Relaxed structures: TaWMo

Biaxial strain was applied to TaWMo in the (001) plane. Positive strain is tensile. Indices refer to the conventional cell of the ordered crystal (Fmm2). The atoms and the rest of the lattice relaxed, so that the only stress is the imposed one.

TaWMo (Fmm2), -1.6% biaxial strain in the (001) plane, relaxed in LDA (VASP):
{"group": "Fmm2", "cell": {"a": 3.112, "b": 4.437, "c": 13.568}, "sites": [["Mo", "4a", 0, 0, 0.0021], ["Ta", "4a", 0, 0, 0.3338], ["W", "4a", 0, 0, 0.6641]]}

TaWMo (Fmm2), -0.8% biaxial strain in the (001) plane, relaxed in LDA (VASP):
{"group": "Fmm2", "cell": {"a": 3.137, "b": 4.473, "c": 13.462}, "sites": [["Mo", "4a", 0, 0, 0.0022], ["Ta", "4a", 0, 0, 0.3338], ["W", "4a", 0, 0, 0.6641]]}

TaWMo (Fmm2), +0.8% biaxial strain in the (001) plane, relaxed in LDA (VASP):
{"group": "Fmm2", "cell": {"a": 3.188, "b": 4.546, "c": 13.261}, "sites": [["Mo", "4a", 0, 0, 0.0022], ["Ta", "4a", 0, 0, 0.3338], ["W", "4a", 0, 0, 0.664]]}

TaWMo (Fmm2), +1.6% biaxial strain in the (001) plane, relaxed in LDA (VASP):
{"group": "Fmm2", "cell": {"a": 3.213, "b": 4.582, "c": 13.162}, "sites": [["Mo", "4a", 0, 0, 0.0022], ["Ta", "4a", 0, 0, 0.3338], ["W", "4a", 0, 0, 0.664]]}

TaWMo (Fmm2), +1.6% biaxial strain in the (001) plane, other dimensions held, relaxed in LDA (VASP):
{"group": "Fmm2", "cell": {"a": 3.213, "b": 4.582, "c": 13.359}, "sites": [["Mo", "4a", 0, 0, 0.0024], ["Ta", "4a", 0, 0, 0.3337], ["W", "4a", 0, 0, 0.6639]]}
